Relaxed structures: Ga2SbAs

One point defect at a time was put into Ga2SbAs: As-on-Ga antisite; Sb vacancy; Sb interstitial. The perfect cell has 32 atoms. Its lattice was held, and the atoms relaxed.

A neutral As-on-Ga antisite in Ga2SbAs (P-4m2), 32-atom cell, relaxed in PBE (VASP):
{"group": "Fmm2", "cell": {"a": 16.94, "b": 16.94, "c": 11.966}, "sites": [["As", "4a", 0, 0, 0.0151], ["As", "8d", 0.1219, 0, 0.6243], ["As", "8d", 0.1365, 0, 0.1273], ["As", "16e", 0.125, 0.2495, 0.6253], ["Ga", "4a", 0, 0, 0.5064], ["Ga", "8b", 0.25, 0.25, 0.0094], ["Ga", "8c", 0, 0.2498, 0.509], ["Ga", "8d", 0.2438, 0, 0.5079], ["Ga", "16e", 0.1261, 0.124, 0.7408], ["Ga", "16e", 0.1268, 0.1254, 0.2412], ["Sb", "8c", 0, 0.1252, 0.3722], ["Sb", "8c", 0, 0.1255, 0.8723], ["Sb", "16e", 0.2499, 0.1254, 0.8761]]}

A neutral Sb interstitial in Ga2SbAs (P-4m2), 32-atom cell, spin-polarized, relaxed in PBE (VASP):
33
Lattice="-5.9893 -5.983 5.9893 -5.9893 -5.983 -5.9893 5.9893 -5.983 5.9893" pbc="T T T"
Ga -5.671 -8.939 -2.657
As -4.357 -10.529 -1.331
Sb -7.412 -7.41 -1.345
Ga -2.892 -9.03 -0.001
Ga -5.917 -11.893 0.136
Ga -8.979 -9.048 0.075
Ga -0.133 -11.897 0.166
As -2.011 -5.209 0.246
As -7.46 -10.458 1.523
As -1.578 -10.465 1.529
Sb -4.38 -7.37 1.472
Sb 1.462 -7.389 1.471
Sb -1.928 -3.947 2.461
Ga -5.902 -9.023 2.881
Ga -0.11 -9.011 2.873
Ga -8.963 -11.875 2.964
Ga -2.914 -11.924 3.01
Ga -3.266 -5.992 3.45
Sb -7.397 -13.557 4.341
As -4.34 -10.396 4.341
As 1.338 -10.447 4.272
Sb -7.396 -7.438 4.41
Sb -1.425 -7.474 4.587
As -4.671 -16.456 4.77
Ga -5.76 -11.876 5.649
Ga 2.899 -9.046 5.583
Ga 0.046 -11.748 6.027
Ga -2.942 -9.094 5.993
As -1.499 -10.48 7.496
Sb 1.636 -7.62 7.493
Sb -4.468 -7.507 7.483
Ga 0.063 -9.207 8.948
Ga -2.976 -11.854 8.988
